Computed properties of Fe5Sn (Cmmm)

This crystal was derived from Fe5Si (Cmmm) by replacing Si by Sn.

PBEsol: plane-wave DFT (VASP), gave the structure
PET-OMat-S: machine-learned potential, relaxed for itself
r2SCAN: meta-GGA DFT (VASP), at the PBEsol geometry
MVS: meta-GGA DFT (VASP), at the PBEsol geometry

Computing times, on virtual CPUs of a shared Intel Xeon server
Method | k-points | One run
PBEsol (VASP) | 13×9×13 | not given
r2SCAN (VASP) | 13×9×13 | not given
MVS (VASP) | 13×9×13 | not given
PET-OMat-S | n/a | under 1 s on 1 CPU
PBEsol+DMFT (w2dynamics) | 12×8×12 | 17 min on 8 CPUs
One run is the wall time to compute the 6-atom cell from scratch, at fixed geometry with those k-points, plus any analysis of its bands, orbitals and charges, which differs between methods. DMFT's k-points and times are for primitive cells, which can have fewer atoms, and one run covers its bands and all the iterations of its loop.

MVS is the meta-GGA “made very simple”, a forerunner of SCAN. The density of states is a broadened average over interpolated bands, and can be 20% or more from the value at the Fermi level itself. The spins were started parallel, and another order may lie lower.

The crystal is orthorhombic (Cmmm). Its primitive cell in JSON:
{"lattice_angstrom": [[3.0475, 0.0, 0.0], [0.0, 0.0, 4.0657], [1.5238, -6.0126, 0.0]], "species": ["Sn", "Fe", "Fe", "Fe", "Fe", "Fe"], "fractional": [[0.5, 0.5, 0.0], [0.0, 0.0, 0.0], [0.3321, 0.0, 0.3358], [0.6679, 0.0, 0.6642], [0.1773, 0.5, 0.6453], [0.8227, 0.5, 0.3547]]}

Property | Method and value
Formation energy (eV/atom) | PBEsol gives 0.085, PET-OMat-S gives 0.082
Spin moment per atom (μB) | PBEsol gives 1.83, r2SCAN gives 2.11, MVS gives 2.18
Volume per atom (Å³) | PBEsol gives 12.42, PET-OMat-S gives 13.10
Bulk modulus (GPa) | PET-OMat-S gives 118
Density of states at E_F (states/eV per atom) | PBEsol gives 0.82, r2SCAN gives 0.62, MVS gives 0.70

It has no band gap in PBEsol, and the states at the Fermi level are mainly Fe d. Dynamical mean-field theory (PBEsol+DMFT in w2dynamics; U = 6.6 eV and J = 0.82 eV on Fe d) describes the paramagnet at 600 K. Such results depend on U and J. The paramagnet is a bad metal, in which d electrons of Fe scatter too strongly to form quasiparticles, so it has no mass enhancement. It has unscreened d moments of up to 2.2 μB.

At 0 K, PET-OMat-S finds no imaginary vibration in a supercell of 24 atoms. In PBEsol it is unstable against its elements.